Relaxed structures: Hf2Sn2S7Se

One point defect at a time was put into Hf2Sn2S7Se: Se-on-S antisite (site 1 of 5); S vacancy (site 4 of 5); Sn-on-Hf antisite. The perfect cell has 24 atoms. Its lattice was held, and the atoms relaxed.

Hf2Sn2S7Se (Cm), relaxed in r2SCAN (VASP):
{"group": "Cm", "cell": {"a": 12.826, "b": 7.358, "c": 7.362, "beta": 124.52}, "sites": [["Hf", "4b", 0.1231, 0.2463, 0.6339], ["S", "2a", 0.1174, 0.5, 0.8591], ["S", "2a", 0.1211, 0, 0.3872], ["S", "2a", 0.1308, 0, 0.877], ["S", "4b", 0.3678, 0.2432, 0.8648], ["S", "4b", 0.3794, 0.241, 0.3765], ["Se", "2a", 0.1382, 0.5, 0.3836], ["Sn", "2a", 0.3668, 0, 0.6139], ["Sn", "2a", 0.385, 0, 0.1288]]}

A neutral Se-on-S antisite (site 1 of 5) in Hf2Sn2S7Se (Cm), 24-atom cell, relaxed in r2SCAN (VASP):
24
Lattice="0 -7.3576 0 6.4128 3.6788 0.0546 -2.0347 -3.6788 12.1146" pbc="T T T"
Sn 4.367 0 0.806
S 0.024 -7.358 2.339
S 3.297 -5.587 2.325
Se 0.164 -3.679 2.277
S 3.297 -1.771 2.325
Hf 5.377 -1.893 3.821
Sn 2.203 0 3.835
Hf 5.377 1.893 3.821
S 1.073 -5.562 5.266
S 4.399 -3.679 5.295
S 1.073 -1.796 5.266
Se 4.381 0 5.425
Sn 0.131 -7.358 6.831
S -0.986 -9.127 8.337
S -0.986 -5.589 8.337
Se 2.296 -7.358 8.421
S 2.064 -3.679 8.43
Sn 4.26 -3.679 9.817
Hf 1.048 -5.492 9.92
Hf 1.048 -1.865 9.92
S 0.027 -7.358 11.278
S 3.219 -5.471 11.33
S 3.219 -1.887 11.33
S 0.129 -3.679 11.394

A neutral Se-on-S antisite (site 1 of 5) in Hf2Sn2S7Se (Cm), 24-atom cell, relaxed in PBEsol (GPAW):
24
Lattice="0 -7.2626 0 6.3572 3.6313 0.0661 -1.9944 -3.6313 12.0085" pbc="T T T"
Sn 4.406 0 0.818
S 0.023 -7.263 2.292
S 3.28 -5.488 2.291
Se 0.245 -3.631 2.287
S 3.28 -1.774 2.291
Hf 5.322 -1.868 3.808
Sn 2.192 0 3.788
Hf 5.322 1.868 3.808
S 1.095 -5.458 5.217
S 1.095 -1.804 5.217
S 4.37 -3.631 5.295
Se 4.353 0 5.433
Sn 0.206 -7.263 6.785
S -0.971 -9.035 8.233
S -0.971 -5.49 8.233
S 1.99 -3.631 8.313
Se 2.352 -7.263 8.405
Sn 4.186 -3.631 9.677
Hf 1.016 -5.422 9.86
Hf 1.016 -1.841 9.86
S -0.022 -7.263 11.201
S 3.214 -5.431 11.217
S 3.214 -1.832 11.217
S 0.145 -3.631 11.356

A neutral S vacancy (site 4 of 5) in Hf2Sn2S7Se (Cm), 24-atom cell, relaxed in r2SCAN (VASP):
23
Lattice="0 -7.3576 0 6.4128 3.6788 0.0546 -2.0347 -3.6788 12.1146" pbc="T T T"
Sn 4.396 0.096 0.734
S 3.114 -1.903 2.177
S -0.097 -7.438 2.4
S 3.324 -5.579 2.41
Se 0.096 -3.841 2.382
Hf 4.991 -1.993 3.633
Sn 2.144 -0.15 3.696
Hf 5.344 1.737 3.959
S 4.297 -0.157 5.242
S 1.044 -1.895 5.253
S 4.447 -3.696 5.353
Sn 0.14 -7.437 6.952
S -0.913 -9.145 8.423
Se 2.384 -7.248 8.411
S -0.903 -5.473 8.368
S 2.172 -3.575 8.451
Hf 1.098 -5.382 9.904
Sn 4.344 -3.593 9.863
Hf 1.169 -1.748 9.932
S 0.091 -7.265 11.283
S 3.248 -5.426 11.321
S 0.196 -3.569 11.407
S 3.298 -1.752 11.359

A neutral S vacancy (site 4 of 5) in Hf2Sn2S7Se (Cm), 24-atom cell, relaxed in PBEsol (GPAW):
23
Lattice="0 -7.2626 0 6.3572 3.6313 0.0661 -1.9944 -3.6313 12.0085" pbc="T T T"
Sn 4.428 0.083 0.744
S 3.087 -1.911 2.124
S -0.143 -7.372 2.329
S 3.316 -5.464 2.377
Se 0.163 -3.813 2.421
Hf 4.934 -1.972 3.624
Sn 2.104 -0.134 3.599
Hf 5.281 1.703 3.966
S 1.074 -1.886 5.191
S 4.192 -0.152 5.228
S 4.453 -3.638 5.381
Sn 0.223 -7.376 6.912
S -0.861 -5.383 8.242
S -0.888 -9.07 8.349
S 2.118 -3.509 8.345
Se 2.433 -7.139 8.384
Sn 4.292 -3.539 9.721
Hf 1.076 -5.293 9.851
Hf 1.164 -1.707 9.892
S 0.051 -7.154 11.213
S 3.254 -5.393 11.195
S 3.317 -1.69 11.255
S 0.211 -3.509 11.37

A neutral Sn-on-Hf antisite in Hf2Sn2S7Se (Cm), 24-atom cell, relaxed in r2SCAN (VASP):
24
Lattice="0 -7.3576 0 6.4128 3.6788 0.0546 -2.0347 -3.6788 12.1146" pbc="T T T"
Sn 4.363 -0.023 0.803
S 0.034 -7.321 2.345
S 3.32 -5.572 2.325
Se 0.153 -3.725 2.262
S 3.286 -1.791 2.333
Sn 2.169 0.038 3.798
Sn 5.428 1.83 3.829
Hf 5.296 -1.903 3.903
S 1.047 -5.526 5.274
S 1.099 -1.768 5.285
S 4.306 -0.002 5.27
S 4.386 -3.719 5.361
Sn 0.12 -7.329 6.837
S -0.969 -9.129 8.35
S -0.988 -5.575 8.348
Se 2.302 -7.349 8.397
S 2.077 -3.676 8.431
Sn 4.275 -3.684 9.825
Hf 1.063 -5.488 9.911
Hf 1.073 -1.856 9.919
S 0.049 -7.353 11.277
S 3.23 -5.48 11.328
S 3.236 -1.894 11.33
S 0.149 -3.675 11.404

A neutral Sn-on-Hf antisite in Hf2Sn2S7Se (Cm), 24-atom cell, relaxed in PBEsol (GPAW):
24
Lattice="0 -7.2626 0 6.3572 3.6313 0.0661 -1.9944 -3.6313 12.0085" pbc="T T T"
Sn 4.394 -0.029 0.811
S 0.056 -7.223 2.295
S 3.334 -5.476 2.298
Se 0.231 -3.706 2.255
S 3.268 -1.796 2.304
Sn 2.176 0.053 3.761
Sn 5.426 1.797 3.814
Hf 5.237 -1.9 3.888
S 1.065 -5.416 5.229
S 1.151 -1.766 5.249
S 4.286 -0.004 5.266
S 4.362 -3.691 5.358
Sn 0.186 -7.224 6.79
S -0.953 -9.036 8.245
S -0.994 -5.475 8.242
S 1.985 -3.62 8.315
Se 2.343 -7.243 8.384
Sn 4.185 -3.642 9.675
Hf 1.008 -5.408 9.849
Hf 1.036 -1.82 9.872
S -0.016 -7.252 11.201
S 3.208 -5.443 11.21
S 3.229 -1.843 11.217
S 0.155 -3.621 11.372
